Relaxed structures: Y2ScInN4

A uniaxial stress strained Y2ScInN4 along [010]. Positive strain is tensile. Indices refer to the conventional cell of the ordered crystal (Cmmm). On the tetragonal axes of the simpler crystal in which Sc and In aren't told apart, [010] is of the type <001>. The atoms and the rest of the lattice relaxed, so that the only stress is the imposed one.

Y2ScInN4 (Cmmm), relaxed in rVV10 (VASP):
{"group": "Cmmm", "cell": {"a": 6.762, "b": 9.619, "c": 3.405}, "sites": [["In", "2b", 0, 0.5, 0], ["N", "4h", 0.2405, 0, 0.5], ["N", "4i", 0, 0.2376, 0], ["Sc", "2a", 0, 0, 0], ["Y", "4f", 0.25, 0.25, 0.5]]}

Y2ScInN4 (Cmmm), relaxed in optB88-vdW (SIESTA):
{"group": "Cmmm", "cell": {"a": 6.734, "b": 9.576, "c": 3.392}, "sites": [["In", "2b", 0, 0.5, 0], ["N", "4h", 0.2391, 0, 0.5], ["N", "4i", 0, 0.2374, 0], ["Sc", "2a", 0, 0, 0], ["Y", "4f", 0.25, 0.25, 0.5]]}

Y2ScInN4 (Cmmm), -1% uniaxial strain along [010], relaxed in r2SCAN (VASP):
{"group": "Cmmm", "cell": {"a": 6.722, "b": 9.434, "c": 3.381}, "sites": [["In", "2b", 0, 0.5, 0], ["N", "4h", 0.2417, 0, 0.5], ["N", "4i", 0, 0.2407, 0], ["Sc", "2a", 0, 0, 0], ["Y", "4f", 0.25, 0.25, 0.5]]}

Y2ScInN4 (Cmmm), -1% uniaxial strain along [010], relaxed in PBEsol (Quantum ESPRESSO):
{"group": "Cmmm", "cell": {"a": 6.664, "b": 9.376, "c": 3.356}, "sites": [["In", "2b", 0, 0.5, 0], ["N", "4h", 0.2408, 0, 0.5], ["N", "4i", 0, 0.2393, 0], ["Sc", "2a", 0, 0, 0], ["Y", "4f", 0.25, 0.25, 0.5]]}

Y2ScInN4 (Cmmm), -1% uniaxial strain along [010], relaxed in rVV10 (VASP):
{"group": "Cmmm", "cell": {"a": 6.785, "b": 9.523, "c": 3.413}, "sites": [["In", "2b", 0, 0.5, 0], ["N", "4h", 0.2386, 0, 0.5], ["N", "4i", 0, 0.2395, 0], ["Sc", "2a", 0, 0, 0], ["Y", "4f", 0.25, 0.25, 0.5]]}

Y2ScInN4 (Cmmm), -1% uniaxial strain along [010], relaxed in HSE06 (VASP):
{"group": "Cmmm", "cell": {"a": 6.697, "b": 9.389, "c": 3.367}, "sites": [["In", "2b", 0, 0.5, 0], ["N", "4h", 0.2423, 0, 0.5], ["N", "4i", 0, 0.241, 0], ["Sc", "2a", 0, 0, 0], ["Y", "4f", 0.25, 0.25, 0.5]]}

Y2ScInN4 (Cmmm), -1% uniaxial strain along [010], relaxed in optB88-vdW (SIESTA):
{"group": "Cmmm", "cell": {"a": 6.756, "b": 9.479, "c": 3.399}, "sites": [["In", "2b", 0, 0.5, 0], ["N", "4h", 0.2373, 0, 0.5], ["N", "4i", 0, 0.239, 0], ["Sc", "2a", 0, 0, 0], ["Y", "4f", 0.25, 0.25, 0.5]]}

Y2ScInN4 (Cmmm), -2% uniaxial strain along [010], relaxed in r2SCAN (VASP):
{"group": "Cmmm", "cell": {"a": 6.745, "b": 9.339, "c": 3.389}, "sites": [["In", "2b", 0, 0.5, 0], ["N", "4h", 0.2397, 0, 0.5], ["N", "4i", 0, 0.2425, 0], ["Sc", "2a", 0, 0, 0], ["Y", "4f", 0.25, 0.25, 0.5]]}

Y2ScInN4 (Cmmm), -2% uniaxial strain along [010], relaxed in PBEsol (Quantum ESPRESSO):
{"group": "Cmmm", "cell": {"a": 6.688, "b": 9.281, "c": 3.363}, "sites": [["In", "2b", 0, 0.5, 0], ["N", "4h", 0.2385, 0, 0.5], ["N", "4i", 0, 0.2412, 0], ["Sc", "2a", 0, 0, 0], ["Y", "4f", 0.25, 0.25, 0.5]]}

Y2ScInN4 (Cmmm), -2% uniaxial strain along [010], relaxed in rVV10 (VASP):
{"group": "Cmmm", "cell": {"a": 6.81, "b": 9.427, "c": 3.421}, "sites": [["In", "2b", 0, 0.5, 0], ["N", "4h", 0.2364, 0, 0.5], ["N", "4i", 0, 0.2414, 0], ["Sc", "2a", 0, 0, 0], ["Y", "4f", 0.25, 0.25, 0.5]]}

Y2ScInN4 (Cmmm), -2% uniaxial strain along [010], relaxed in HSE06 (VASP):
{"group": "Cmmm", "cell": {"a": 6.72, "b": 9.295, "c": 3.375}, "sites": [["In", "2b", 0, 0.5, 0], ["N", "4h", 0.2403, 0, 0.5], ["N", "4i", 0, 0.2427, 0], ["Sc", "2a", 0, 0, 0], ["Y", "4f", 0.25, 0.25, 0.5]]}

Y2ScInN4 (Cmmm), -2% uniaxial strain along [010], relaxed in optB88-vdW (SIESTA):
{"group": "Cmmm", "cell": {"a": 6.781, "b": 9.384, "c": 3.407}, "sites": [["In", "2b", 0, 0.5, 0], ["N", "4h", 0.2353, 0, 0.5], ["N", "4i", 0, 0.2408, 0], ["Sc", "2a", 0, 0, 0], ["Y", "4f", 0.25, 0.25, 0.5]]}

Y2ScInN4 (Cmmm), -3% uniaxial strain along [010], relaxed in r2SCAN (VASP):
{"group": "Cmmm", "cell": {"a": 6.771, "b": 9.243, "c": 3.398}, "sites": [["In", "2b", 0, 0.5, 0], ["N", "4h", 0.2374, 0, 0.5], ["N", "4i", 0, 0.2442, 0], ["Sc", "2a", 0, 0, 0], ["Y", "4f", 0.25, 0.25, 0.5]]}

Y2ScInN4 (Cmmm), -3% uniaxial strain along [010], relaxed in PBEsol (Quantum ESPRESSO):
{"group": "Cmmm", "cell": {"a": 6.715, "b": 9.186, "c": 3.372}, "sites": [["In", "2b", 0, 0.5, 0], ["N", "4h", 0.2359, 0, 0.5], ["N", "4i", 0, 0.2432, 0], ["Sc", "2a", 0, 0, 0], ["Y", "4f", 0.25, 0.25, 0.5]]}

Y2ScInN4 (Cmmm), -3% uniaxial strain along [010], relaxed in rVV10 (VASP):
{"group": "Cmmm", "cell": {"a": 6.839, "b": 9.33, "c": 3.43}, "sites": [["In", "2b", 0, 0.5, 0], ["N", "4h", 0.2338, 0, 0.5], ["N", "4i", 0, 0.2433, 0], ["Sc", "2a", 0, 0, 0], ["Y", "4f", 0.25, 0.25, 0.5]]}

Y2ScInN4 (Cmmm), -3% uniaxial strain along [010], relaxed in HSE06 (VASP):
{"group": "Cmmm", "cell": {"a": 6.745, "b": 9.2, "c": 3.384}, "sites": [["In", "2b", 0, 0.5, 0], ["N", "4h", 0.238, 0, 0.5], ["N", "4i", 0, 0.2444, 0], ["Sc", "2a", 0, 0, 0], ["Y", "4f", 0.25, 0.25, 0.5]]}

Y2ScInN4 (Cmmm), -3% uniaxial strain along [010], relaxed in optB88-vdW (SIESTA):
{"group": "Cmmm", "cell": {"a": 6.809, "b": 9.288, "c": 3.416}, "sites": [["In", "2b", 0, 0.5, 0], ["N", "4h", 0.2328, 0, 0.5], ["N", "4i", 0, 0.2426, 0], ["Sc", "2a", 0, 0, 0], ["Y", "4f", 0.25, 0.25, 0.5]]}

Y2ScInN4 (Cmmm), -3% uniaxial strain along [010], other dimensions held, relaxed in r2SCAN (VASP):
{"group": "Cmmm", "cell": {"a": 6.701, "b": 9.243, "c": 3.373}, "sites": [["In", "2b", 0, 0.5, 0], ["N", "4h", 0.2391, 0, 0.5], ["N", "4i", 0, 0.2431, 0], ["Sc", "2a", 0, 0, 0], ["Y", "4f", 0.25, 0.25, 0.5]]}

Y2ScInN4 (Cmmm), -3% uniaxial strain along [010], other dimensions held, relaxed in PBEsol (Quantum ESPRESSO):
{"group": "Cmmm", "cell": {"a": 6.643, "b": 9.186, "c": 3.348}, "sites": [["In", "2b", 0, 0.5, 0], ["N", "4h", 0.2377, 0, 0.5], ["N", "4i", 0, 0.2419, 0], ["Sc", "2a", 0, 0, 0], ["Y", "4f", 0.25, 0.25, 0.5]]}

Y2ScInN4 (Cmmm), -3% uniaxial strain along [010], other dimensions held, relaxed in rVV10 (VASP):
{"group": "Cmmm", "cell": {"a": 6.762, "b": 9.33, "c": 3.405}, "sites": [["In", "2b", 0, 0.5, 0], ["N", "4h", 0.2359, 0, 0.5], ["N", "4i", 0, 0.242, 0], ["Sc", "2a", 0, 0, 0], ["Y", "4f", 0.25, 0.25, 0.5]]}

Y2ScInN4 (Cmmm), -3% uniaxial strain along [010], other dimensions held, relaxed in HSE06 (VASP):
{"group": "Cmmm", "cell": {"a": 6.675, "b": 9.2, "c": 3.359}, "sites": [["In", "2b", 0, 0.5, 0], ["N", "4h", 0.2396, 0, 0.5], ["N", "4i", 0, 0.2433, 0], ["Sc", "2a", 0, 0, 0], ["Y", "4f", 0.25, 0.25, 0.5]]}

Y2ScInN4 (Cmmm), -3% uniaxial strain along [010], other dimensions held, relaxed in optB88-vdW (SIESTA):
{"group": "Cmmm", "cell": {"a": 6.734, "b": 9.288, "c": 3.392}, "sites": [["In", "2b", 0, 0.5, 0], ["N", "4h", 0.2348, 0, 0.5], ["N", "4i", 0, 0.2414, 0], ["Sc", "2a", 0, 0, 0], ["Y", "4f", 0.25, 0.25, 0.5]]}
